Computed properties of Al2Sc3Ga2N7 (I4mm)

This crystal was derived from Y2Sc3Ga2N7 (I4mm; itself made from ScN by substitution) by replacing Y by Al.

r2SCAN: meta-GGA DFT (VASP), gave the structure
PBEsol: plane-wave DFT (VASP), relaxed for itself
MACE-MPA-0: machine-learned potential, relaxed for itself

Computing times, on virtual CPUs of a shared Intel Xeon server
Method | k-points | One run
r2SCAN (VASP) | 10×10×10 | 4.1 min on 8 CPUs
PBEsol (VASP) | 10×10×10 | 2.6 min on 6 CPUs
MS0 (VASP) | 10×10×10 | 11 min on 2 CPUs
MACE-MPA-0 | n/a | under 1 s on 1 CPU
One run is the wall time to compute the 14-atom cell from scratch, at fixed geometry with those k-points, plus any analysis of its bands, orbitals and charges, which differs between methods.

Property | Method and value
Band gap (eV) | r2SCAN gives 0.75, PBEsol gives 0.24
Formation energy (eV/atom) | r2SCAN gives −1.348, PBEsol gives −1.269, MACE-MPA-0 gives −1.113
Volume per atom (Å³) | r2SCAN gives 10.10, PBEsol gives 10.00, MACE-MPA-0 gives 10.33
Harmonic-mean electron mass (m_e) | r2SCAN gives 0.265
Harmonic-mean hole mass (m_e) | r2SCAN gives 0.37

In r2SCAN the gap is direct; the valence edge is mainly N p; the conduction edge is mainly Sc d.

At 0 K, MACE-MPA-0 finds it unstable, with imaginary vibration at the zone centre (down to 171i cm⁻¹).

The crystal is tetragonal, I4mm (No. 107), with a = 3.077 Å, c = 29.873 Å. Its sites are N 2a (0, 0, 0.0639), 2a (0, 0, 0.6423), 2a (0, 0, 0.2160), 2a (0, 0, 0.7894), 2a (0, 0, 0.3642), 2a (0, 0, 0.9300), 2a (0, 0, 0.4935); Sc 2a (0, 0, 0.5648), 2a (0, 0, 0.1427), 2a (0, 0, 0.2902); Ga 2a (0, 0, 0.7159), 2a (0, 0, 0.8627); Al 2a (0, 0, 0.9950), 2a (0, 0, 0.4294). Sc has 6 N at 2.13 to 2.36 Å; Al has 6 N at 1.91 to 2.18 Å; Ga has 6 N at 2.01 to 2.20 Å.